Tetragonal CaCu2GaGe from first principles

This crystal was built from CaRh2GaGe (I4mm) by replacing Rh by Cu.

Method
We optimised the atoms and lattice with plane-wave r2SCAN, keeping the symmetry. For comparison we relaxed it with the hybrid HSE06.

Computing times, on virtual CPUs of a shared AMD EPYC server
Method | k-points | One run
r2SCAN | 9×9×9 | 57 s on 1 CPU
r2SCAN+D3(BJ) | 9×9×9 | 2.8 min on 1 CPU
HSE06 | 7×7×7 | 42 s on 4 CPUs
One run is the wall time to compute the 5-atom cell from scratch, at fixed geometry with those k-points, plus any analysis of its bands, orbitals and charges, which differs between methods.

The plasma energy is the unscreened one, from the bands' slopes on the Fermi surface, which was sampled on a fine grid of its own, and not on the k-mesh. It is not the plasmon's energy, which is shifted by transitions between bands. Among metals that have been measured, Drude fits to optical data mostly come within 10% of such values for simple and noble metals. They are up to about 40% lower for transition metals and their compounds, and lower still for strongly correlated ones. The mean over directions is a root mean square. The resistivity is only the part that phonons cause in a perfect, ordered crystal, by the Boltzmann equation with harmonic phonons and no thermal expansion. In tests, half of 74 compounds measured 1.1 to 2 times r2SCAN's value, or 1.2 to 2.1 times PBEsol's, in part from their defects. A quarter measured more, carbides often several times as much, and a few about a third less than was computed. The mean over directions is the inverse of the mean conductivity, and is near a polycrystal's value. HSE06 tends to make a metal's bands too wide and its moments too large, so a GGA is often nearer to measurement.

Properties
Method | Formation energy (eV/atom) | Volume per atom (Å³) | Resistivity from phonons at 300 K (mean over directions), in μΩ cm | Drude plasma energy (mean over directions), in eV
r2SCAN | −0.382 | 17.40 | 16.8 | 6.14
HSE06 | −0.346 | 17.91 | n/a | n/a

It has no band gap in r2SCAN. It has none in HSE06 either.

Stability
At 0 K, r2SCAN finds no imaginary vibration in a supercell of 320 atoms.

Structure
data_CaCu2GaGe
_symmetry_space_group_name_H-M 'I4mm'
_symmetry_Int_Tables_number 107
_cell_length_a 4.169
_cell_length_b 4.169
_cell_length_c 10.011
_cell_angle_alpha 90
_cell_angle_beta 90
_cell_angle_gamma 90
loop_
_atom_site_label
_atom_site_fract_x
_atom_site_fract_y
_atom_site_fract_z
Ca1 0 0 0.9991
Ga1 0 0 0.6255
Ge1 0 0 0.3741
Cu1 0 0.5 0.2523